YScAl2O6 (R-3)

This crystal was derived from YSc3O6 (R-3; itself made from Sc2O3 by substitution) by replacing 66.7% of the Sc by Al in an ordered pattern.

r2SCAN: meta-GGA DFT (our DFT code), gave the structure
HSE06: hybrid DFT (VASP), at the r2SCAN geometry
PBEsol: plane-wave DFT (our DFT code), relaxed for itself
RPA@r2SCAN: random-phase approximation (VASP), at the r2SCAN geometry

Computing times, on virtual CPUs of a shared Intel Xeon server
Method | k-points | One run
r2SCAN (our DFT code) | 6×6×6 | 54 s on 1 CPU
PBEsol (our DFT code) | 6×6×6 | 39 s on 1 CPU
TASK (VASP) | 6×6×6 | not given
HSE06 (VASP) | 3×3×3 | not given
RPA@r2SCAN (VASP) | n/a | not given
HSE06+BSE (VASP) | 5×5×5 | not given
One run is the wall time to compute the 10-atom cell from scratch, at fixed geometry with those k-points, plus any analysis of its bands, orbitals and charges, which differs between methods. The time of a method with +BSE in its name includes its semilocal bands and screening, but not the run whose gap it borrows. The RPA's time for a cell covers about twenty starts of its program, on the primitive cell and several k-meshes, which count as one run.

The RPA's numerical error is about 5 meV per atom in a crystal with a clear gap and 15 in one without, or at times three times that, so it doesn't resolve smaller differences.

The crystal is trigonal (R-3). Its primitive cell in extended XYZ format, in Å:
10
Lattice="2.6069 1.5051 4.9797 -2.6069 1.5051 4.9797 0 -3.0102 4.9797" pbc="T T T"
O 0.923 -1.262 6.035
O 1.555 0.168 8.904
O -0.632 -1.431 8.904
O 0.632 1.431 6.035
O -1.555 -0.168 6.035
O -0.923 1.262 8.904
Al 0 0 10.265
Al 0 0 4.674
Sc 0 0 7.47
Y 0 0 0

Y has 6 O at 2.24 Å.

Property | Method and value
Band gap (eV) | r2SCAN gives 5.39, HSE06 gives 6.72, PBEsol gives 4.82
Formation energy (eV/atom) | r2SCAN gives −3.422, PBEsol gives −3.218, RPA@r2SCAN gives −3.480
Volume per atom (Å³) | r2SCAN gives 11.72, PBEsol gives 11.66
Mean static permittivity | r2SCAN gives 15.2, PBEsol gives 15.7
Bulk modulus (GPa) | PBEsol gives 163
Harmonic-mean electron mass (m_e) | r2SCAN gives 1.928, PBEsol gives 1.787

In r2SCAN the gap is indirect; the valence edge is mainly O p; the conduction edge is mainly Sc d and Y d. Excitons were added by the Bethe-Salpeter equation (HSE06+BSE, in VASP), on PBEsol bands moved rigidly to the gap of HSE06. In tests, such excitons' binding energies lay up to 35% above those of published calculations. The ions are held still. In a polar crystal their screening weakens the real binding, at times severalfold if it is well under 1 eV. The equation's k-mesh and limited bands can put its refractive index 5% off, or 10% near the absorption edge. HSE06's gap is often 1 to 3 eV too narrow in a wide-gap crystal, and about 1 eV in a thin film, which puts the excitons too low by as much, and an index up to 15% too high. In HSE06+BSE, the lowest direct exciton's binding energy is 1.13 eV, the lowest bright exciton's energy is 5.76 eV and the mean refractive index at 589 nm is 1.96. The binding energy counts from the smallest direct gap, and that exciton is bright.

At 0 K, r2SCAN finds no imaginary vibration at the zone centre.